Relaxed structures: LiAgSO4

In LiAgSO4, every Ag atom was replaced by Na, K or Cu. Each began in the structure of LiAgSO4, and the atoms and the lattice relaxed within its symmetry.

LiAgSO4 (I-4), relaxed in PBEsol (VASP):
{"group": "I-4", "cell": {"a": 5.064, "c": 7.513}, "sites": [["Ag", "2b", 0, 0, 0.5], ["Li", "2a", 0, 0, 0], ["O", "8g", 0.1355, 0.2992, 0.8627], ["S", "2d", 0, 0.5, 0.75]]}

LiAgSO4 (I-4), relaxed in PBEsol+D3(BJ) (Quantum ESPRESSO):
{"group": "I-4", "cell": {"a": 5.012, "c": 7.454}, "sites": [["Ag", "2b", 0, 0, 0.5], ["Li", "2a", 0, 0, 0], ["O", "8g", 0.136, 0.2957, 0.8631], ["S", "2d", 0, 0.5, 0.75]]}

LiAgSO4 (I-4), relaxed in B1WC (VASP):
{"group": "I-4", "cell": {"a": 5.056, "c": 7.5}, "sites": [["Ag", "2b", 0, 0, 0.5], ["Li", "2a", 0, 0, 0], ["O", "8g", 0.1325, 0.3004, 0.8619], ["S", "2d", 0, 0.5, 0.75]]}

LiAgSO4 (I-4), relaxed in vdW-DF (SIESTA):
{"group": "I-4", "cell": {"a": 5.279, "c": 7.644}, "sites": [["Ag", "2b", 0, 0, 0.5], ["Li", "2a", 0, 0, 0], ["O", "8g", 0.1259, 0.2965, 0.8631], ["S", "2d", 0, 0.5, 0.75]]}

LiNaSO4 (I-4), relaxed in PBEsol (VASP):
{"group": "I-4", "cell": {"a": 5.081, "c": 7.367}, "sites": [["Li", "2a", 0, 0, 0], ["Na", "2b", 0, 0, 0.5], ["O", "8g", 0.1364, 0.3014, 0.8646], ["S", "2d", 0, 0.5, 0.75]]}

LiNaSO4 (I-4), relaxed in PBEsol+D3(BJ) (Quantum ESPRESSO):
{"group": "I-4", "cell": {"a": 5.042, "c": 7.258}, "sites": [["Li", "2a", 0, 0, 0], ["Na", "2b", 0, 0, 0.5], ["O", "8g", 0.1382, 0.2995, 0.8659], ["S", "2d", 0, 0.5, 0.75]]}

LiNaSO4 (I-4), relaxed in B1WC (VASP):
{"group": "I-4", "cell": {"a": 5.066, "c": 7.361}, "sites": [["Li", "2a", 0, 0, 0], ["Na", "2b", 0, 0, 0.5], ["O", "8g", 0.1345, 0.3027, 0.8638], ["S", "2d", 0, 0.5, 0.75]]}

LiKSO4 (I-4), relaxed in PBEsol (VASP):
{"group": "I-4", "cell": {"a": 5.396, "c": 7.571}, "sites": [["K", "2b", 0, 0, 0.5], ["Li", "2a", 0, 0, 0], ["O", "8g", 0.0844, 0.2901, 0.8618], ["S", "2d", 0, 0.5, 0.75]]}

LiKSO4 (I-4), relaxed in PBEsol+D3(BJ) (Quantum ESPRESSO):
{"group": "I-4", "cell": {"a": 5.35, "c": 7.44}, "sites": [["K", "2b", 0, 0, 0.5], ["Li", "2a", 0, 0, 0], ["O", "8g", 0.0889, 0.2892, 0.8634], ["S", "2d", 0, 0.5, 0.75]]}

LiKSO4 (I-4), relaxed in B1WC (VASP):
{"group": "I-4", "cell": {"a": 5.379, "c": 7.57}, "sites": [["K", "2b", 0, 0, 0.5], ["Li", "2a", 0, 0, 0], ["O", "8g", 0.0814, 0.291, 0.8608], ["S", "2d", 0, 0.5, 0.75]]}

LiCuSO4 (I-4), relaxed in PBEsol+D3(BJ) (Quantum ESPRESSO):
{"group": "I-4", "cell": {"a": 4.635, "c": 7.572}, "sites": [["Cu", "2b", 0, 0, 0.5], ["Li", "2a", 0, 0, 0], ["O", "8g", 0.1759, 0.3016, 0.862], ["S", "2d", 0, 0.5, 0.75]]}

LiCuSO4 (I-4), relaxed in B1WC (VASP):
{"group": "I-4", "cell": {"a": 4.746, "c": 7.456}, "sites": [["Cu", "2b", 0, 0, 0.5], ["Li", "2a", 0, 0, 0], ["O", "8g", 0.1693, 0.3093, 0.8629], ["S", "2d", 0, 0.5, 0.75]]}

LiCuSO4 (I-4), relaxed in vdW-DF (SIESTA):
{"group": "I-4", "cell": {"a": 4.957, "c": 7.603}, "sites": [["Cu", "2b", 0, 0, 0.5], ["Li", "2a", 0, 0, 0], ["O", "8g", 0.1647, 0.3054, 0.8641], ["S", "2d", 0, 0.5, 0.75]]}

LiKSO4 (I-4), held on the lattice of LiAgSO4, relaxed in PBEsol (VASP):
{"group": "I-4", "cell": {"a": 5.064, "c": 7.513}, "sites": [["K", "2b", 0, 0, 0.5], ["Li", "2a", 0, 0, 0], ["O", "8g", 0.0974, 0.28, 0.8606], ["S", "2d", 0, 0.5, 0.75]]}

LiKSO4 (I-4), held on the lattice of LiAgSO4, relaxed in PBEsol+D3(BJ) (Quantum ESPRESSO):
{"group": "I-4", "cell": {"a": 5.012, "c": 7.452}, "sites": [["K", "2b", 0, 0, 0.5], ["Li", "2a", 0, 0, 0], ["O", "8g", 0.1013, 0.2781, 0.861], ["S", "2d", 0, 0.5, 0.75]]}

LiKSO4 (I-4), held on the lattice of LiAgSO4, relaxed in B1WC (VASP):
{"group": "I-4", "cell": {"a": 5.056, "c": 7.501}, "sites": [["K", "2b", 0, 0, 0.5], ["Li", "2a", 0, 0, 0], ["O", "8g", 0.0944, 0.2813, 0.86], ["S", "2d", 0, 0.5, 0.75]]}
